Relaxed structures: Li2ClBr

Shear strain was applied to Li2ClBr between [1-100] and [0001]. The strain is the decrease of the right angle between them, in hundredths of a radian. Indices refer to the conventional cell of the ordered crystal (R-3m). On the cubic axes of the simpler crystal in which Cl and Br aren't told apart, [0001] is of the type <111> and [1-100] is of the type <211>. Only the atoms relaxed in the strained cells.

Li2ClBr (R-3m), relaxed in PBE (VASP):
{"group": "R-3m", "cell": {"a": 3.773, "c": 18.46}, "sites": [["Br", "3a", 0, 0, 0], ["Cl", "3b", 0, 0, 0.5], ["Li", "6c", 0, 0, 0.2456]]}

Li2ClBr (R-3m), +0.75% shear strain between [1-100] and [0001], relaxed in PBE (VASP):
{"group": "C2/m", "cell": {"a": 6.534, "b": 3.773, "c": 6.512, "beta": 109.11}, "sites": [["Br", "2a", 0, 0, 0], ["Cl", "2d", 0, 0.5, 0.5], ["Li", "4i", 0.246, 0, 0.7368]]}

Li2ClBr (R-3m), +0.75% shear strain between [1-100] and [0001], relaxed in LDA (SIESTA):
{"group": "C2/m", "cell": {"a": 6.333, "b": 3.656, "c": 6.305, "beta": 109.13}, "sites": [["Br", "2a", 0, 0, 0], ["Cl", "2d", 0, 0.5, 0.5], ["Li", "4i", 0.2456, 0, 0.736]]}

Li2ClBr (R-3m), +1.5% shear strain between [1-100] and [0001], relaxed in PBE (VASP):
{"group": "C2/m", "cell": {"a": 6.534, "b": 3.773, "c": 6.497, "beta": 108.73}, "sites": [["Br", "2a", 0, 0, 0], ["Cl", "2d", 0, 0.5, 0.5], ["Li", "4i", 0.2464, 0, 0.7368]]}

Li2ClBr (R-3m), +1.5% shear strain between [1-100] and [0001], relaxed in LDA (SIESTA):
{"group": "C2/m", "cell": {"a": 6.333, "b": 3.656, "c": 6.291, "beta": 108.75}, "sites": [["Br", "2a", 0, 0, 0], ["Cl", "2d", 0, 0.5, 0.5], ["Li", "4i", 0.2459, 0, 0.7359]]}

Li2ClBr (R-3m), +2.25% shear strain between [1-100] and [0001], relaxed in PBE (VASP):
{"group": "C2/m", "cell": {"a": 6.535, "b": 3.773, "c": 6.482, "beta": 108.34}, "sites": [["Br", "2a", 0, 0, 0], ["Cl", "2d", 0, 0.5, 0.5], ["Li", "4i", 0.2469, 0, 0.7369]]}

Li2ClBr (R-3m), +2.25% shear strain between [1-100] and [0001], relaxed in LDA (SIESTA):
{"group": "C2/m", "cell": {"a": 6.333, "b": 3.656, "c": 6.276, "beta": 108.36}, "sites": [["Br", "2a", 0, 0, 0], ["Cl", "2d", 0, 0.5, 0.5], ["Li", "4i", 0.246, 0, 0.7359]]}
